Crystal record: FeCo2Rh (C2/m)

This crystal was built from FeIr2Rh (I-4m2) by replacing Ir by Co, then relaxing it anew from a structure of space group C2/m.

Method
We optimised the atoms and lattice with plane-wave PBEsol in our DFT code, keeping the symmetry. We then ran v2-sregTM (VASP) on the result. For comparison we relaxed it with the machine-learned potential PET-OMat-S.

Computing times, on virtual CPUs of a shared AMD EPYC server
Method | k-points | One run
PBEsol (our DFT code) | 14×14×8 | 99 s on 1 CPU
v2-sregTM (VASP) | 14×14×8 | not given
r2SCAN (Quantum ESPRESSO) | 14×14×8 | not given
PET-OMat-S | n/a | 1 s on 1 CPU
PBEsol+DMFT (w2dynamics) | 14×8×14 | not given
One run is the wall time to compute the 4-atom cell from scratch, at fixed geometry with those k-points, plus any analysis of its bands, orbitals and charges, which differs between methods. DMFT's k-points and times are for primitive cells, which can have fewer atoms, and one run covers its bands and all the iterations of its loop.

v2-sregTM is a simplified and regularised form of Tao and Mo's meta-GGA. The density of states is a broadened average over interpolated bands, and can be 20% or more from the value at the Fermi level itself. Bulk FeCo2Rh (C2/m) was computed with parallel spins. At its relaxed geometry under PBEsol, the lower of two antiparallel starts ends about 35 meV per magnetic atom higher, and no other order was tried.

Structure
data_FeCo2Rh
_symmetry_space_group_name_H-M 'C2/m'
_symmetry_Int_Tables_number 12
_cell_length_a 8.408
_cell_length_b 2.571
_cell_length_c 4.375
_cell_angle_alpha 90
_cell_angle_beta 100.64
_cell_angle_gamma 90
loop_
_atom_site_label
_atom_site_fract_x
_atom_site_fract_y
_atom_site_fract_z
Fe1 0 0 0
Rh1 0 0.5 0.5
Co1 0.7487 0 0.2448

Properties
Property | PBEsol | PET-OMat-S | v2-sregTM
Formation energy (eV/atom) | 0.068 | 0.049 | n/a
Spin moment per atom (μB) | 1.62 | n/a | 1.73
Volume per atom (Å³) | 11.62 | 11.53 | n/a
Bulk modulus (GPa) | n/a | 102 | n/a
Density of states at E_F (states/eV per atom) | 1.25 | n/a | 0.86

It has no band gap in PBEsol, and the states at the Fermi level are mainly Co d, Rh d and Fe d. The hybrid HSE06 in our DFT code has no result, as it relaxes the crystal to another structure. Dynamical mean-field theory (PBEsol+DMFT in w2dynamics; U = 7.3 eV and J = 0.88 eV on Co d; U = 6.6 eV and J = 0.82 eV on Fe d; U = 4.5 eV and J = 0.67 eV on Rh d) describes the paramagnet at 600 K. Such results depend on U and J. The paramagnet is a metal whose quasiparticles are damped, so its mass enhancement is rough. It has a mass enhancement of 2.7 and unscreened d moments of up to 1.9 μB.

Stability
At 0 K, PBEsol finds no imaginary vibration at the zone centre. In PBEsol another structure, of space group I-4m2, lies 10 meV/atom lower.